Relaxed structures: CaZn2As2

In CaZn2As2, every Zn atom was replaced by Be or Cd. Each began in the structure of CaZn2As2, and the atoms and the lattice relaxed within its symmetry.

CaBe2As2 (P-3m1), relaxed in PBE (GPAW):
{"group": "P-3m1", "cell": {"a": 3.891, "c": 6.826}, "sites": [["As", "2d", "1/3", "2/3", 0.2812], ["Be", "2d", "1/3", "2/3", 0.6243], ["Ca", "1a", 0, 0, 0]]}

CaCd2As2 (P-3m1), held on the lattice of CaZn2As2, relaxed in PBE (GPAW):
{"group": "P-3m1", "cell": {"a": 4.191, "c": 7.038}, "sites": [["As", "2d", "1/3", "2/3", 0.2281], ["Ca", "1a", 0, 0, 0], ["Cd", "2d", "1/3", "2/3", 0.6289]]}
